Relaxed structures: Hf4C3

In Hf4C3, every Hf atom was replaced by Ti, Zr or Ta. Each began in the structure of Hf4C3, and the atoms and the lattice relaxed within its symmetry.

Hf4C3 (R-3m), relaxed in r2SCAN:
{"group": "R-3m", "cell": {"a": 3.29, "c": 31.865}, "sites": [["C", "3a", 0, 0, 0], ["C", "6c", 0, 0, 0.4189], ["Hf", "6c", 0, 0, 0.1225], ["Hf", "6c", 0, 0, 0.2926]]}

Hf4C3 (R-3m), relaxed in PBEsol:
{"group": "R-3m", "cell": {"a": 3.267, "c": 31.585}, "sites": [["C", "3a", 0, 0, 0], ["C", "6c", 0, 0, 0.419], ["Hf", "6c", 0, 0, 0.1228], ["Hf", "6c", 0, 0, 0.2926]]}

Hf4C3 (R-3m), relaxed in r2SCAN+rVV10:
{"group": "R-3m", "cell": {"a": 3.282, "c": 31.762}, "sites": [["C", "3a", 0, 0, 0], ["C", "6c", 0, 0, 0.419], ["Hf", "6c", 0, 0, 0.1227], ["Hf", "6c", 0, 0, 0.2926]]}

Hf4C3 (R-3m), relaxed in HSE06:
{"group": "R-3m", "cell": {"a": 3.292, "c": 31.929}, "sites": [["C", "3a", 0, 0, 0], ["C", "6c", 0, 0, 0.4188], ["Hf", "6c", 0, 0, 0.1222], ["Hf", "6c", 0, 0, 0.2928]]}

Ti4C3 (R-3m), relaxed in r2SCAN:
{"group": "R-3m", "cell": {"a": 3.074, "c": 29.578}, "sites": [["C", "3a", 0, 0, 0], ["C", "6c", 0, 0, 0.4195], ["Ti", "6c", 0, 0, 0.1223], ["Ti", "6c", 0, 0, 0.2927]]}

Ti4C3 (R-3m), relaxed in PBEsol:
{"group": "R-3m", "cell": {"a": 3.052, "c": 29.277}, "sites": [["C", "3a", 0, 0, 0], ["C", "6c", 0, 0, 0.4194], ["Ti", "6c", 0, 0, 0.1225], ["Ti", "6c", 0, 0, 0.2926]]}

Ti4C3 (R-3m), relaxed in r2SCAN+rVV10:
{"group": "R-3m", "cell": {"a": 3.069, "c": 29.496}, "sites": [["C", "3a", 0, 0, 0], ["C", "6c", 0, 0, 0.4195], ["Ti", "6c", 0, 0, 0.1225], ["Ti", "6c", 0, 0, 0.2926]]}

Ti4C3 (R-3m), relaxed in HSE06:
{"group": "R-3m", "cell": {"a": 3.056, "c": 29.471}, "sites": [["C", "3a", 0, 0, 0], ["C", "6c", 0, 0, 0.4193], ["Ti", "6c", 0, 0, 0.1221], ["Ti", "6c", 0, 0, 0.2928]]}

Zr4C3 (R-3m), relaxed in r2SCAN:
{"group": "R-3m", "cell": {"a": 3.343, "c": 32.472}, "sites": [["C", "3a", 0, 0, 0], ["C", "6c", 0, 0, 0.419], ["Zr", "6c", 0, 0, 0.1217], ["Zr", "6c", 0, 0, 0.2929]]}

Zr4C3 (R-3m), relaxed in r2SCAN+rVV10:
{"group": "R-3m", "cell": {"a": 3.337, "c": 32.373}, "sites": [["C", "3a", 0, 0, 0], ["C", "6c", 0, 0, 0.4191], ["Zr", "6c", 0, 0, 0.1219], ["Zr", "6c", 0, 0, 0.2929]]}

Zr4C3 (R-3m), relaxed in HSE06:
{"group": "R-3m", "cell": {"a": 3.329, "c": 32.391}, "sites": [["C", "3a", 0, 0, 0], ["C", "6c", 0, 0, 0.4189], ["Zr", "6c", 0, 0, 0.1212], ["Zr", "6c", 0, 0, 0.2931]]}

Ta4C3 (R-3m), relaxed in r2SCAN:
{"group": "R-3m", "cell": {"a": 3.135, "c": 30.298}, "sites": [["C", "3a", 0, 0, 0], ["C", "6c", 0, 0, 0.4196], ["Ta", "6c", 0, 0, 0.1259], ["Ta", "6c", 0, 0, 0.2895]]}

Ta4C3 (R-3m), relaxed in r2SCAN+rVV10:
{"group": "R-3m", "cell": {"a": 3.128, "c": 30.242}, "sites": [["C", "3a", 0, 0, 0], ["C", "6c", 0, 0, 0.4196], ["Ta", "6c", 0, 0, 0.126], ["Ta", "6c", 0, 0, 0.2895]]}

Ta4C3 (R-3m), relaxed in HSE06:
{"group": "R-3m", "cell": {"a": 3.126, "c": 30.26}, "sites": [["C", "3a", 0, 0, 0], ["C", "6c", 0, 0, 0.4194], ["Ta", "6c", 0, 0, 0.1257], ["Ta", "6c", 0, 0, 0.2895]]}

Ta4C3 (R-3m), held on the lattice of Hf4C3, relaxed in r2SCAN:
{"group": "R-3m", "cell": {"a": 3.29, "c": 31.863}, "sites": [["C", "3a", 0, 0, 0], ["C", "6c", 0, 0, 0.4184], ["Ta", "6c", 0, 0, 0.1231], ["Ta", "6c", 0, 0, 0.2899]]}

Ta4C3 (R-3m), held on the lattice of Hf4C3, relaxed in PBEsol:
{"group": "R-3m", "cell": {"a": 3.267, "c": 31.586}, "sites": [["C", "3a", 0, 0, 0], ["C", "6c", 0, 0, 0.4185], ["Ta", "6c", 0, 0, 0.1232], ["Ta", "6c", 0, 0, 0.29]]}

Ta4C3 (R-3m), held on the lattice of Hf4C3, relaxed in r2SCAN+rVV10:
{"group": "R-3m", "cell": {"a": 3.282, "c": 31.763}, "sites": [["C", "3a", 0, 0, 0], ["C", "6c", 0, 0, 0.4185], ["Ta", "6c", 0, 0, 0.1234], ["Ta", "6c", 0, 0, 0.2898]]}

Ta4C3 (R-3m), held on the lattice of Hf4C3, relaxed in HSE06:
{"group": "R-3m", "cell": {"a": 3.292, "c": 31.929}, "sites": [["C", "3a", 0, 0, 0], ["C", "6c", 0, 0, 0.4181], ["Ta", "6c", 0, 0, 0.1227], ["Ta", "6c", 0, 0, 0.2899]]}
